Nb8As3P5 (Cm)

The starting structure is that of NbP (I4_1md), with 3/8 of the P replaced by As in one ordered arrangement.

How was it computed?
r2SCAN: meta-GGA DFT (our DFT code), gave the structure
PET-OMAD-S: machine-learned potential, relaxed for itself
PBE: plane-wave DFT (VASP), at the r2SCAN geometry

Computing times, on virtual CPUs of a shared Intel Xeon (Granite Rapids) server
Method | k-points | One run
r2SCAN (our DFT code) | 9×9×9 | 3.1 min on 16 CPUs
r2SCAN (VASP) | 9×9×9 | not given
PBE (VASP) | 9×9×9 | not given
r2SCAN (our DFT code, second run) | 9×9×9 | 6.2 min on 4 CPUs
PET-OMAD-S | n/a | under 1 s on 1 CPU
One run is the wall time to compute the 16-atom cell from scratch, at fixed geometry with those k-points, plus any analysis of its bands, orbitals and charges, which differs between methods.

The density of states is a broadened average over interpolated bands, and can be 20% or more from the value at the Fermi level itself. The formation energy's elemental references include orthorhombic P.

Where are the atoms?
The crystal is monoclinic (Cm). Its primitive cell in fractional coordinates:
a, b, c = 3.376, 6.257, 13.322 Å; α, β, γ = 78.78°, 97.28°, 105.65°
P 0.0823 0.1462 0.0184
P 0.3333 0.7097 0.9569
P 0.081 0.8949 0.2671
P 0.0839 0.3938 0.774
P 0.3336 0.9552 0.7121
As 0.3301 0.4557 0.2046
As 0.0829 0.6433 0.5226
As 0.3337 0.2082 0.4592
Nb 0.5014 0.8815 0.1212
Nb 0.7471 0.4389 0.0554
Nb 0.5018 0.6329 0.3707
Nb 0.745 0.1793 0.3107
Nb 0.5004 0.3678 0.633
Nb 0.754 0.9379 0.57
Nb 0.5 0.1245 0.8755
Nb 0.7504 0.6871 0.8138

What is known of its stability?
At 0 K, PET-OMAD-S finds no imaginary vibration in a supercell of 32 atoms.

What does the calculation predict?
Property | Method and value
Formation energy (eV/atom) | r2SCAN gives −0.988, PET-OMAD-S gives −0.965
Bulk modulus (GPa) | PET-OMAD-S gives 169
Density of states within 0.4 eV of E_F (states/eV per atom) | r2SCAN gives 0.24, PBE gives 0.29